Relaxed structures: Sn2TiO4

In Sn2TiO4, one Ti atom in 4 was replaced by Ga or Bi. All runs used one cell of 28 atoms, in which the atoms and the lattice relaxed.

Ga substituting for Ti in Sn2TiO4 (P42/mbc), 1 in 4, relaxed in PBEsol (VASP):
{"group": "C222", "cell": {"a": 11.79, "b": 11.897, "c": 5.954}, "sites": [["Ga", "2c", 0, 0.5, 0.5], ["O", "4e", 0.1665, 0.5, 0], ["O", "4f", 0.1655, 0.5, 0.5], ["O", "4g", 0, 0.1647, 0], ["O", "4h", 0, 0.1649, 0.5], ["O", "8l", 0.0154, 0.3877, 0.2435], ["O", "8l", 0.1102, 0.0108, 0.7498], ["Sn", "8l", 0.0956, 0.2457, 0.7503], ["Sn", "8l", 0.2393, 0.4016, 0.2522], ["Ti", "2a", 0, 0, 0], ["Ti", "2b", 0, 0.5, 0], ["Ti", "2d", 0, 0, 0.5]]}

Bi substituting for Ti in Sn2TiO4 (P42/mbc), 1 in 4, spin-polarized, relaxed in PBEsol (VASP):
28
Lattice="0 0 6.2084 8.5033 0.0975 0 0.0975 8.5084 0" pbc="T T T"
O 5.233 0.878 0.022
O 3.338 7.738 0.022
Ti 4.236 0.054 1.43
O 2.869 1.433 1.582
O 6.89 2.738 1.577
Bi 8.537 4.357 1.57
O 1.68 5.878 1.577
O 5.701 7.184 1.582
O 5.068 1.054 3.158
Sn 7.198 1.433 3.168
Sn 3.029 2.867 3.17
Sn 5.542 5.75 3.17
Sn 1.372 7.183 3.168
O 3.502 7.563 3.158
O 0.877 3.107 3.337
O 7.693 5.51 3.337
Ti 4.236 0.054 4.546
O 2.879 1.415 4.691
O 7.106 2.904 4.68
Ti 8.537 4.357 4.674
O 1.465 5.713 4.68
O 5.691 7.201 4.691
O 1.197 3.426 6.007
O 7.374 5.191 6.007
Sn 1.428 1.276 6.201
Sn 5.613 3.017 6.168
Sn 2.958 5.599 6.168
Sn 7.143 7.341 6.201
